Computed properties of Sn7Pb6Si (R3m)

This crystal was built from Sn7Ge6Si (R3m; itself made from Ge by substitution) by replacing Ge by Pb.

VASP relaxed the cell in r2SCAN, with PBE PAW potentials (Si, Sn_d, Pb_d), a 520 eV cutoff, Gaussian smearing of 0.1 eV. That geometry also served for N12 (VASP). A copy was also relaxed with PBEsol (VASP) and the machine-learned potential PET-MAD-S 1.6.

Computing times, on virtual CPUs of a shared Intel Xeon server
Method | k-points | One run
r2SCAN (VASP) | 8×8×8 | 9.9 min on 16 CPUs
PBEsol (VASP) | 8×8×8 | 5.4 min on 16 CPUs
N12 (VASP) | 8×8×8 | 7.5 min on 12 CPUs
LAK (VASP) | 8×8×8 | 48 min on 2 CPUs
PET-MAD-S 1.6 | n/a | under 1 s on 1 CPU
One run is the wall time to compute the 14-atom cell from scratch, at fixed geometry with those k-points, plus any analysis of its bands, orbitals and charges, which differs between methods.

N12 is a nonseparable gradient functional of the Minnesota family, fitted to molecules and solids. The density of states is a broadened average over interpolated bands, and can be 20% or more from the value at the Fermi level itself.

The crystal is trigonal (R3m). Its primitive cell in extended XYZ format, in Å:
14
Lattice="-2.3436 4.0592 0 2.3436 4.0592 0 -2.3436 -1.3531 -27.1478" pbc="T T T"
Si -2.344 4.059 -8.64
Pb -2.344 4.059 -0.06
Pb 0 5.412 -4.98
Pb -2.344 4.059 -11.33
Pb 0 2.706 -12.524
Pb 0 2.706 -15.508
Pb 0 2.706 -24.215
Sn 0 2.706 -1.102
Sn 0 2.706 -3.938
Sn 0 5.412 -7.918
Sn -2.344 1.353 -16.547
Sn -2.344 1.353 -19.395
Sn -2.344 4.059 -20.334
Sn -2.344 4.059 -23.182

Formation energy (eV/atom): r2SCAN gives 0.157, PBEsol gives 0.208, PET-MAD-S 1.6 gives 0.156
Volume per atom (Å³): r2SCAN gives 36.89, PBEsol gives 36.34, PET-MAD-S 1.6 gives 36.80
Bulk modulus (GPa): PET-MAD-S 1.6 gives 38
Density of states within 0.4 eV of E_F (states/eV per atom): r2SCAN gives 0.19, PBEsol gives 0.22, N12 gives 0.23

It has no band gap in r2SCAN, and the states at the Fermi level are mainly Sn p and Pb p.

At 0 K, PET-MAD-S 1.6 finds no imaginary vibration in a supercell of 56 atoms. In r2SCAN it is unstable against its elements.